Relaxed structures: Mo2S3Se

In Mo2S3Se, one Se atom in 4 was replaced by P, Sb or Bi. All runs used one cell of 24 atoms, in which the atoms and the lattice relaxed.

P substituting for Se in Mo2S3Se (P3m1), 1 in 4, relaxed in PBE+D3(BJ) (GPAW):
{"group": "P3m1", "cell": {"a": 6.366, "c": 12.006}, "sites": [["Mo", "1a", 0, 0, 0.2517], ["Mo", "1c", "2/3", "1/3", 0.7458], ["Mo", "3d", 0.0003, 0.5002, 0.2506], ["Mo", "3d", 0.1651, 0.3303, 0.7448], ["P", "1a", 0, 0, 0.8763], ["S", "1a", 0, 0, 0.6155], ["S", "1c", "2/3", "1/3", 0.122], ["S", "1c", "2/3", "1/3", 0.3801], ["S", "3d", 0.1655, 0.3309, 0.1215], ["S", "3d", 0.1671, 0.3341, 0.3805], ["S", "3d", 0.5013, 0.0026, 0.6179], ["Se", "3d", 0.0009, 0.5004, 0.8876]]}

Sb substituting for Se in Mo2S3Se (P3m1), 1 in 4, spin-polarized, relaxed in PBE+D3(BJ) (GPAW):
{"group": "P3m1", "cell": {"a": 6.358, "c": 12.336}, "sites": [["Mo", "1a", 0, 0, 0.2548], ["Mo", "1c", "2/3", "1/3", 0.7382], ["Mo", "3d", 0.1655, 0.3311, 0.7363], ["Mo", "3d", 0.5002, 0.0003, 0.2555], ["S", "1a", 0, 0, 0.6124], ["S", "1c", "2/3", "1/3", 0.1287], ["S", "1c", "2/3", "1/3", 0.3815], ["S", "3d", 0.1665, 0.3329, 0.3814], ["S", "3d", 0.1673, 0.3347, 0.1291], ["S", "3d", 0.5001, 0.0002, 0.6128], ["Sb", "1a", 0, 0, 0.9057], ["Se", "3d", 0.5004, 0.0008, 0.8777]]}

Bi substituting for Se in Mo2S3Se (P3m1), 1 in 4, spin-polarized, relaxed in PBE+D3(BJ) (GPAW):
{"group": "P3m1", "cell": {"a": 6.365, "c": 12.426}, "sites": [["Bi", "1a", 0, 0, 0.9118], ["Mo", "1a", 0, 0, 0.2565], ["Mo", "1c", "2/3", "1/3", 0.7356], ["Mo", "3d", 0.1657, 0.3314, 0.7336], ["Mo", "3d", 0.5003, 0.0005, 0.2572], ["S", "1a", 0, 0, 0.6114], ["S", "1c", "2/3", "1/3", 0.1312], ["S", "1c", "2/3", "1/3", 0.3824], ["S", "3d", 0.0001, 0.5, 0.6114], ["S", "3d", 0.1664, 0.3329, 0.3821], ["S", "3d", 0.1676, 0.3353, 0.132], ["Se", "3d", 0.5005, 0.001, 0.8741]]}
